Relaxed structures: Pd3In

Biaxial strain was applied to Pd3In in the (110) plane. Positive strain is tensile. The atoms and the rest of the lattice relaxed, so that the only stress is the imposed one.

Pd3In (I4/mmm), -1% biaxial strain in the (110) plane, relaxed in r2SCAN (our DFT code):
{"group": "Fmmm", "cell": {"a": 5.773, "b": 5.904, "c": 7.446}, "sites": [["In", "4b", 0, 0, 0.5], ["Pd", "4a", 0, 0, 0], ["Pd", "8f", 0.25, 0.25, 0.25]]}

Pd3In (I4/mmm), -1% biaxial strain in the (110) plane, relaxed in PBEsol (our DFT code):
{"group": "Fmmm", "cell": {"a": 5.726, "b": 5.856, "c": 7.408}, "sites": [["In", "4b", 0, 0, 0.5], ["Pd", "4a", 0, 0, 0], ["Pd", "8f", 0.25, 0.25, 0.25]]}

Pd3In (I4/mmm), -1% biaxial strain in the (110) plane, relaxed in LDA (VASP):
{"group": "Fmmm", "cell": {"a": 5.68, "b": 5.811, "c": 7.345}, "sites": [["In", "4b", 0, 0, 0.5], ["Pd", "4a", 0, 0, 0], ["Pd", "8f", 0.25, 0.25, 0.25]]}

Pd3In (I4/mmm), -1% biaxial strain in the (110) plane, relaxed in r2SCAN+SOC (our DFT code):
{"group": "Fmmm", "cell": {"a": 5.773, "b": 5.904, "c": 7.446}, "sites": [["In", "4b", 0, 0, 0.5], ["Pd", "4a", 0, 0, 0], ["Pd", "8f", 0.25, 0.25, 0.25]]}

Pd3In (I4/mmm), -1% biaxial strain in the (110) plane, relaxed in HSE06 (our DFT code):
{"group": "Fmmm", "cell": {"a": 5.812, "b": 5.945, "c": 7.365}, "sites": [["In", "4b", 0, 0, 0.5], ["Pd", "4a", 0, 0, 0], ["Pd", "8f", 0.25, 0.25, 0.25]]}

Pd3In (I4/mmm), +1% biaxial strain in the (110) plane, relaxed in r2SCAN (our DFT code):
{"group": "Fmmm", "cell": {"a": 5.767, "b": 5.89, "c": 7.597}, "sites": [["In", "4b", 0, 0, 0.5], ["Pd", "4a", 0, 0, 0], ["Pd", "8f", 0.25, 0.25, 0.25]]}

Pd3In (I4/mmm), +1% biaxial strain in the (110) plane, relaxed in PBEsol (our DFT code):
{"group": "Fmmm", "cell": {"a": 5.72, "b": 5.842, "c": 7.558}, "sites": [["In", "4b", 0, 0, 0.5], ["Pd", "4a", 0, 0, 0], ["Pd", "8f", 0.25, 0.25, 0.25]]}

Pd3In (I4/mmm), +1% biaxial strain in the (110) plane, relaxed in LDA (VASP):
{"group": "Fmmm", "cell": {"a": 5.673, "b": 5.795, "c": 7.494}, "sites": [["In", "4b", 0, 0, 0.5], ["Pd", "4a", 0, 0, 0], ["Pd", "8f", 0.25, 0.25, 0.25]]}

Pd3In (I4/mmm), +1% biaxial strain in the (110) plane, relaxed in r2SCAN+SOC (our DFT code):
{"group": "Fmmm", "cell": {"a": 5.766, "b": 5.889, "c": 7.596}, "sites": [["In", "4b", 0, 0, 0.5], ["Pd", "4a", 0, 0, 0], ["Pd", "8f", 0.25, 0.25, 0.25]]}

Pd3In (I4/mmm), +1% biaxial strain in the (110) plane, relaxed in HSE06 (our DFT code):
{"group": "Fmmm", "cell": {"a": 5.805, "b": 5.93, "c": 7.514}, "sites": [["In", "4b", 0, 0, 0.5], ["Pd", "4a", 0, 0, 0], ["Pd", "8f", 0.25, 0.25, 0.25]]}

Pd3In (I4/mmm), +2% biaxial strain in the (110) plane, relaxed in r2SCAN (our DFT code):
{"group": "Fmmm", "cell": {"a": 5.709, "b": 5.948, "c": 7.672}, "sites": [["In", "4b", 0, 0, 0.5], ["Pd", "4a", 0, 0, 0], ["Pd", "8f", 0.25, 0.25, 0.25]]}

Pd3In (I4/mmm), +2% biaxial strain in the (110) plane, relaxed in PBEsol (our DFT code):
{"group": "Fmmm", "cell": {"a": 5.664, "b": 5.9, "c": 7.633}, "sites": [["In", "4b", 0, 0, 0.5], ["Pd", "4a", 0, 0, 0], ["Pd", "8f", 0.25, 0.25, 0.25]]}

Pd3In (I4/mmm), +2% biaxial strain in the (110) plane, relaxed in LDA (VASP):
{"group": "Fmmm", "cell": {"a": 5.615, "b": 5.852, "c": 7.568}, "sites": [["In", "4b", 0, 0, 0.5], ["Pd", "4a", 0, 0, 0], ["Pd", "8f", 0.25, 0.25, 0.25]]}

Pd3In (I4/mmm), +2% biaxial strain in the (110) plane, relaxed in SOGGA (VASP):
{"group": "Fmmm", "cell": {"a": 5.643, "b": 5.875, "c": 7.61}, "sites": [["In", "4b", 0, 0, 0.5], ["Pd", "4a", 0, 0, 0], ["Pd", "8f", 0.25, 0.25, 0.25]]}

Pd3In (I4/mmm), +2% biaxial strain in the (110) plane, relaxed in r2SCAN+SOC (our DFT code):
{"group": "Fmmm", "cell": {"a": 5.708, "b": 5.948, "c": 7.672}, "sites": [["In", "4b", 0, 0, 0.5], ["Pd", "4a", 0, 0, 0], ["Pd", "8f", 0.25, 0.25, 0.25]]}

Pd3In (I4/mmm), +2% biaxial strain in the (110) plane, relaxed in HSE06 (our DFT code):
{"group": "Fmmm", "cell": {"a": 5.745, "b": 5.989, "c": 7.588}, "sites": [["In", "4b", 0, 0, 0.5], ["Pd", "4a", 0, 0, 0], ["Pd", "8f", 0.25, 0.25, 0.25]]}

Pd3In (I4/mmm), +2% biaxial strain in the (110) plane, other dimensions held, relaxed in r2SCAN (our DFT code):
{"group": "Fmmm", "cell": {"a": 5.832, "b": 5.948, "c": 7.672}, "sites": [["In", "4b", 0, 0, 0.5], ["Pd", "4a", 0, 0, 0], ["Pd", "8f", 0.25, 0.25, 0.25]]}

Pd3In (I4/mmm), +2% biaxial strain in the (110) plane, other dimensions held, relaxed in PBEsol (our DFT code):
{"group": "Fmmm", "cell": {"a": 5.784, "b": 5.9, "c": 7.633}, "sites": [["In", "4b", 0, 0, 0.5], ["Pd", "4a", 0, 0, 0], ["Pd", "8f", 0.25, 0.25, 0.25]]}

Pd3In (I4/mmm), +2% biaxial strain in the (110) plane, other dimensions held, relaxed in LDA (VASP):
{"group": "Fmmm", "cell": {"a": 5.737, "b": 5.852, "c": 7.568}, "sites": [["In", "4b", 0, 0, 0.5], ["Pd", "4a", 0, 0, 0], ["Pd", "8f", 0.25, 0.25, 0.25]]}

Pd3In (I4/mmm), +2% biaxial strain in the (110) plane, other dimensions held, relaxed in r2SCAN+SOC (our DFT code):
{"group": "Fmmm", "cell": {"a": 5.831, "b": 5.948, "c": 7.672}, "sites": [["In", "4b", 0, 0, 0.5], ["Pd", "4a", 0, 0, 0], ["Pd", "8f", 0.25, 0.25, 0.25]]}

Pd3In (I4/mmm), +2% biaxial strain in the (110) plane, other dimensions held, relaxed in HSE06 (our DFT code):
{"group": "Fmmm", "cell": {"a": 5.871, "b": 5.989, "c": 7.588}, "sites": [["In", "4b", 0, 0, 0.5], ["Pd", "4a", 0, 0, 0], ["Pd", "8f", 0.25, 0.25, 0.25]]}
